Relaxed structures: CdSn3S4

A uniaxial stress strained CdSn3S4 along [0001]. Positive strain is tensile. Indices refer to the conventional cell of the ordered crystal (R-3m). On the cubic axes of the simpler crystal in which Cd and Sn aren't told apart, [0001] is of the type <111>. The atoms and the rest of the lattice relaxed, so that the only stress is the imposed one.

CdSn3S4 (R-3m), -3% uniaxial strain along [0001], relaxed in PBE (VASP):
{"group": "R-3m", "cell": {"a": 4.129, "c": 38.569}, "sites": [["Cd", "3a", 0, 0, 0], ["S", "6c", 0, 0, 0.1237], ["S", "6c", 0, 0, 0.371], ["Sn", "3b", 0, 0, 0.5], ["Sn", "6c", 0, 0, 0.2525]]}

CdSn3S4 (R-3m), -1.5% uniaxial strain along [0001], relaxed in PBE (VASP):
{"group": "R-3m", "cell": {"a": 4.108, "c": 39.165}, "sites": [["Cd", "3a", 0, 0, 0], ["S", "6c", 0, 0, 0.1237], ["S", "6c", 0, 0, 0.371], ["Sn", "3b", 0, 0, 0.5], ["Sn", "6c", 0, 0, 0.2525]]}

CdSn3S4 (R-3m), +1.5% uniaxial strain along [0001], relaxed in PBE (VASP):
{"group": "R-3m", "cell": {"a": 4.068, "c": 40.358}, "sites": [["Cd", "3a", 0, 0, 0], ["S", "6c", 0, 0, 0.1237], ["S", "6c", 0, 0, 0.371], ["Sn", "3b", 0, 0, 0.5], ["Sn", "6c", 0, 0, 0.2525]]}

CdSn3S4 (R-3m), +3% uniaxial strain along [0001], relaxed in PBE (VASP):
{"group": "R-3m", "cell": {"a": 4.049, "c": 40.954}, "sites": [["Cd", "3a", 0, 0, 0], ["S", "6c", 0, 0, 0.1238], ["S", "6c", 0, 0, 0.371], ["Sn", "3b", 0, 0, 0.5], ["Sn", "6c", 0, 0, 0.2525]]}

CdSn3S4 (R-3m), +3% uniaxial strain along [0001], other dimensions held, relaxed in PBE (VASP):
{"group": "R-3m", "cell": {"a": 4.088, "c": 40.954}, "sites": [["Cd", "3a", 0, 0, 0], ["S", "6c", 0, 0, 0.1238], ["S", "6c", 0, 0, 0.371], ["Sn", "3b", 0, 0, 0.5], ["Sn", "6c", 0, 0, 0.2525]]}
